Relaxed structures: La6RhSn2

Films of La6RhSn2 with (10-10) faces were cut to different thicknesses. Each has the bulk's composition, and bare surfaces. Indices refer to the conventional cell of the ordered crystal (P-62m). The in-plane lattice was held at the bulk's, and all atoms relaxed.

La6RhSn2 (P-62m), relaxed in PBEsol:
{"group": "P-62m", "cell": {"a": 8.48, "c": 4.297}, "sites": [["La", "3f", 0, 0.4123, 0], ["La", "3g", 0, 0.7626, 0.5], ["Rh", "1a", 0, 0, 0], ["Sn", "2d", "1/3", "2/3", 0.5]]}

The (10-10) surface of La6RhSn2 (P-62m), 7.3 Å film, relaxed in r2SCAN:
9
Lattice="8.5258 0 0 0 4.5023 0 0 0 19.0554" pbc="T T F"
La 6.448 0 6.445
Sn 8.472 2.251 7.23
La 3.226 2.251 7.597
La 0.852 0 9.528
Rh 3.773 0 9.528
La 5.974 2.251 9.528
La 3.226 2.251 11.459
Sn 8.472 2.251 11.826
La 6.448 0 12.611

The (10-10) surface of La6RhSn2 (P-62m), 7.3 Å film, relaxed in PBEsol:
9
Lattice="8.4797 0 0 0 4.2973 0 0 0 19.0554" pbc="T T F"
La 6.288 0 6.549
Sn 8.462 2.149 7.182
La 3.249 2.149 7.646
La 0.782 0 9.528
Rh 3.798 0 9.528
La 6.062 2.149 9.528
La 3.249 2.149 11.41
Sn 8.462 2.149 11.874
La 6.288 0 12.506

The (10-10) surface of La6RhSn2 (P-62m), 14.7 Å film, relaxed in r2SCAN:
18
Lattice="8.5258 0 0 0 4.5023 0 0 0 26.3991" pbc="T T F"
La 6.364 0 6.387
Sn 8.391 2.251 7.328
La 3.187 2.251 7.355
Rh 4.367 0 8.655
La 0.915 0 9.515
La 6.029 2.251 9.549
La 3.151 2.251 11.171
Sn 8.482 2.251 11.96
La 6.006 0 12.643
La 1.743 0 13.756
Sn 4.219 2.251 14.439
La 7.414 2.251 15.228
La 5.178 0 16.884
La 1.766 2.251 16.85
Rh 0.104 0 17.744
La 7.45 2.251 19.044
Sn 4.128 2.251 19.071
La 2.101 0 20.012

The (10-10) surface of La6RhSn2 (P-62m), 14.7 Å film, relaxed in PBEsol:
18
Lattice="8.4797 0 0 0 4.2973 0 0 0 26.3991" pbc="T T F"
La 6.189 0 6.509
Sn 8.315 2.149 7.332
La 3.112 2.149 7.524
Rh 4.34 0 8.846
La 0.859 0 9.566
La 6.094 2.149 9.645
La 3.198 2.149 11.196
Sn 0.027 2.149 12
La 6.026 0 12.618
La 1.786 0 13.781
Sn 4.266 2.149 14.399
La 7.438 2.149 15.203
La 5.099 0 16.833
La 1.854 2.149 16.754
Rh 0.1 0 17.553
La 7.352 2.149 18.875
Sn 4.075 2.149 19.067
La 1.95 0 19.89

The (10-10) surface of La6RhSn2 (P-62m), 22.0 Å film, relaxed in r2SCAN:
27
Lattice="8.5258 0 0 0 4.5023 0 0 0 33.7427" pbc="T T F"
La 6.368 0 6.363
La 3.175 2.251 7.331
Sn 8.384 2.251 7.311
Rh 4.369 0 8.619
La 0.903 0 9.501
La 6.024 2.251 9.543
La 3.179 2.251 11.126
Sn 8.497 2.251 11.94
La 6.038 0 12.657
La 1.753 0 13.783
Sn 4.24 2.251 14.397
La 7.528 2.251 15.181
Rh 0.122 0 16.871
La 4.863 0 16.871
La 1.985 2.251 16.871
La 7.528 2.251 18.562
Sn 4.24 2.251 19.346
La 1.753 0 19.96
La 6.038 0 21.086
Sn 8.497 2.251 21.802
La 3.179 2.251 22.616
La 0.903 0 24.242
La 6.024 2.251 24.2
Rh 4.369 0 25.123
La 3.175 2.251 26.412
Sn 8.384 2.251 26.432
La 6.368 0 27.38

The (10-10) surface of La6RhSn2 (P-62m), 22.0 Å film, relaxed in PBEsol:
27
Lattice="8.4797 0 0 0 4.2973 0 0 0 33.7427" pbc="T T F"
La 6.189 0 6.493
Sn 8.298 2.149 7.344
La 3.093 2.149 7.512
Rh 4.321 0 8.821
La 0.858 0 9.566
La 6.059 2.149 9.648
La 3.187 2.149 11.208
Sn 0.014 2.149 11.984
La 6.023 0 12.635
La 1.763 0 13.847
Sn 4.256 2.149 14.411
La 7.496 2.149 15.15
Rh 0.101 0 16.871
La 4.976 0 16.871
La 2.048 2.149 16.871
La 7.496 2.149 18.593
Sn 4.256 2.149 19.332
La 1.763 0 19.895
La 6.023 0 21.107
Sn 0.014 2.149 21.758
La 3.187 2.149 22.534
La 6.059 2.149 24.095
La 0.858 0 24.177
Rh 4.321 0 24.922
La 3.093 2.149 26.231
Sn 8.298 2.149 26.399
La 6.189 0 27.25
